Computed properties of Ag7Al (Fmmm)

The starting structure is a calculated one from the Alexandria database (agm003264446).

Structure relaxed by r2SCAN in our DFT code. Relaxed separately: the hybrid HSE06 (our DFT code), PBEsol (our DFT code) and the machine-learned potential SevenNet-0.

Computing times, on virtual CPUs of a shared AMD EPYC server
Method | k-points | One run
r2SCAN (our DFT code) | 9×9×9 | 1.9 min on 1 CPU
r2SCAN (VASP) | 9×9×9 | not given
PBEsol (our DFT code) | 9×9×9 | 63 s on 1 CPU
r2SCAN+SOC (our DFT code) | 9×9×9 | 67 s on 4 CPUs
HSE06 (our DFT code) | 7×7×7 | 71 s on 8 CPUs
SevenNet-0 | n/a | under 1 s on 1 CPU
One run is the wall time to compute the 8-atom cell from scratch, at fixed geometry with those k-points, plus any analysis of its bands, orbitals and charges, which differs between methods.

HSE06 tends to make a metal's bands too wide and its moments too large, so a GGA is often nearer to measurement. The density of states is a broadened average over interpolated bands, and can be 20% or more from the value at the Fermi level itself. The k-mesh alone can make changes of about 3% in the density of states, so its trend here is hardly resolved.

Property | r2SCAN | HSE06 | PBEsol | SevenNet-0
Formation energy (eV/atom) | −0.021 | −0.029 | −0.052 | −0.040
Volume per atom (Å³) | 16.98 | 17.34 | 16.45 | 17.68
Bulk modulus (GPa) | n/a | n/a | 120 | 91
Density of states at E_F (states/eV per atom) | 0.27 | 0.21 | 0.28 | n/a
Shear modulus (GPa) | n/a | n/a | 30 | 16
Debye temperature from elasticity (K) | n/a | n/a | 232 | 169
Highest phonon at Γ (cm⁻¹) | n/a | 185 | 206 | 193

It has no band gap in r2SCAN. It has none in HSE06 either.

At 0 K, PBEsol finds no imaginary vibration at the zone centre.

data_Ag7Al
_symmetry_space_group_name_H-M 'Fmmm'
_symmetry_Int_Tables_number 69
_cell_length_a 5.788
_cell_length_b 8.155
_cell_length_c 11.514
_cell_angle_alpha 90
_cell_angle_beta 90
_cell_angle_gamma 90
loop_
_atom_site_label
_atom_site_fract_x
_atom_site_fract_y
_atom_site_fract_z
Al1 0 0 0.5
Ag1 0 0 0
Ag2 0 0 0.2559
Ag3 0.25 0.25 0.123